Relaxed structures: AuBr

The amount of Cd in strained AuBr was varied, by putting it in place of one Au atom in cells of 32, 16 and 8 atoms. In each cell the atoms and the lattice normal to the strained plane relaxed.

AuBr (P42/ncm), under +1.2% of biaxial strain in the (001) plane, relaxed in PBEsol+D3(BJ) (GPAW):
{"group": "P4_2/ncm", "origin": 2, "cell": {"a": 4.256, "c": 11.457}, "sites": [["Au", "4c", 0, 0, 0.5], ["Br", "4e", 0.25, 0.25, 0.3302]]}

Cd substituting for Au in AuBr (P42/ncm), under +1.2% of biaxial strain in the (001) plane, 6.25% Cd, spin-polarized, relaxed in PBE+D3(BJ) (VASP):
{"group": "C2/m", "cell": {"a": 12.038, "b": 12.037, "c": 13.601, "beta": 114.91}, "sites": [["Au", "2b", 0, 0.5, 0], ["Au", "4e", 0.25, 0.25, 0], ["Au", "4g", 0, 0.2433, 0], ["Au", "4i", 0.244, 0.5, 0.9858], ["Au", "8j", 0.1237, 0.1237, 0.4983], ["Au", "8j", 0.1271, 0.3737, 0.5031], ["Br", "4i", 0.0437, 0, 0.3371], ["Br", "4i", 0.0565, 0.5, 0.345], ["Br", "4i", 0.2059, 0.5, 0.1522], ["Br", "4i", 0.2334, 0, 0.1852], ["Br", "8j", 0.0478, 0.2475, 0.8398], ["Br", "8j", 0.2031, 0.2456, 0.6602], ["Cd", "2a", 0, 0, 0]]}

Cd substituting for Au in AuBr (P42/ncm), under +1.2% of biaxial strain in the (001) plane, 12.5% Cd, spin-polarized, relaxed in PBE+D3(BJ) (VASP):
16
Lattice="-4.2556 4.2556 0 -4.2564 -4.2564 0.1704 4.0142 -0.2415 12.4617" pbc="T T T"
Br -4.311 2.072 1.208
Br -4.391 -2.263 1.3
Au -1.125 -1.125 3.179
Au -3.252 1.003 3.179
Au -3.253 -3.253 3.264
Au -5.381 -1.125 3.264
Br -2.194 -0.066 5.15
Br -6.37 0.013 5.229
Br 0.085 -2.043 7.234
Br -0.19 1.938 7.391
Au 0.883 -1.245 9.41
Au -1.245 0.883 9.41
Cd -1.246 -3.374 9.495
Au -3.374 -1.246 9.495
Br -2.301 -0.173 11.43
Br 1.68 -0.448 11.587

Cd substituting for Au in AuBr (P42/ncm), under +1.2% of biaxial strain in the (001) plane, 25% Cd, relaxed in PBE+D3(BJ) (VASP):
8
Lattice="4.2541 -0.0015 -0.1576 -0.0015 4.2541 -0.1576 -0.4452 -0.4452 12.9458" pbc="T T T"
Br 4.068 1.94 1.034
Au 3.078 3.078 3
Au 0.952 0.952 3.158
Br 2.09 -0.038 5.124
Br 0.003 2.131 7.342
Cd 2.856 0.729 9.552
Au 0.729 2.856 9.552
Br 1.454 3.582 11.761

Cd substituting for Au in AuBr (P42/ncm), under +1.2% of biaxial strain in the (001) plane, 25% Cd, relaxed in PBEsol+D3(BJ) (GPAW):
8
Lattice="4.2532 -0.0025 -0.1192 -0.0025 4.2532 -0.1192 -0.3642 -0.3642 12.1041" pbc="T T T"
Br 4.08 1.952 0.905
Au 3.097 3.097 2.847
Au 0.972 0.972 2.966
Br 2.116 -0.011 4.909
Br -0.002 2.126 6.804
Cd 2.916 0.788 8.959
Au 0.788 2.916 8.959
Br 1.579 3.706 11.114
